Relaxed structures: Hf5Al2C3

One point defect at a time was put into Hf5Al2C3: Al vacancy; C-on-Al antisite. The perfect cell has 30 atoms. Its lattice was held, and the atoms relaxed.

A neutral Al vacancy in Hf5Al2C3 (R-3m), 30-atom cell, relaxed in PBE (VASP):
29
Lattice="4.9256 -2.8438 0 4.9256 2.8438 0 -1.6419 0.9479 17.033" pbc="T T T"
Hf 3.284 -1.896 1.196
Hf 1.642 0.948 1.225
Hf 4.925 0.948 1.225
Al 1.646 -0.95 3.58
Al 4.921 -0.95 3.581
Al 3.283 1.901 3.581
Hf 3.283 -1.895 5.972
Hf 1.641 0.947 5.969
Hf 4.926 0.949 5.969
C 0.001 0 7.151
C 3.282 0 7.151
C 6.566 0.001 7.151
Hf 1.642 -0.948 8.545
Hf 4.925 -0.948 8.534
Hf 3.283 1.896 8.534
C 3.287 -1.898 9.945
C 4.922 0.945 9.945
C 1.642 0.953 9.945
Hf -0.027 0.016 11.103
Hf 3.31 0.016 11.106
Hf 6.567 -0.031 11.106
Al 4.925 -0.961 13.436
Al 3.295 1.903 13.436
Hf -0.033 0.019 15.757
Hf 3.316 0.019 15.754
Hf 6.567 -0.038 15.754
C 3.287 -1.898 16.986
C 4.922 0.946 16.985
C 1.642 0.952 16.985

A neutral C-on-Al antisite in Hf5Al2C3 (R-3m), 30-atom cell, relaxed in PBE (VASP):
30
Lattice="4.9256 -2.8438 0 4.9256 2.8438 0 -1.6419 0.9479 17.033" pbc="T T T"
C 3.268 0.015 0.021
Hf 1.604 0.947 1.189
Hf 4.933 0.947 1.19
Hf 8.194 0.927 1.173
Al 4.905 -0.991 3.573
Al 3.268 1.854 3.568
Al 6.558 1.856 3.572
Hf 1.626 0.873 5.964
Hf 4.912 0.874 5.962
Hf 8.193 0.873 5.964
C 3.268 -0.08 7.146
C 6.552 -0.078 7.146
C 4.911 2.763 7.147
Hf 4.909 -1.034 8.529
Hf 3.27 1.81 8.528
Hf 6.552 1.812 8.544
C 4.906 0.85 9.934
C 8.198 0.851 9.934
C 1.627 0.864 9.953
Hf 3.301 -0.089 11.113
Hf 6.552 -0.122 11.098
Hf 4.877 2.755 11.112
Al 4.85 -1.041 13.431
Al 3.331 1.805 13.432
C 1.627 0.893 14.128
Hf 6.552 -0.058 15.708
Hf 0.032 0.023 15.686
Hf 3.22 0.023 15.685
C 4.908 0.938 16.96
C 8.197 0.938 16.96
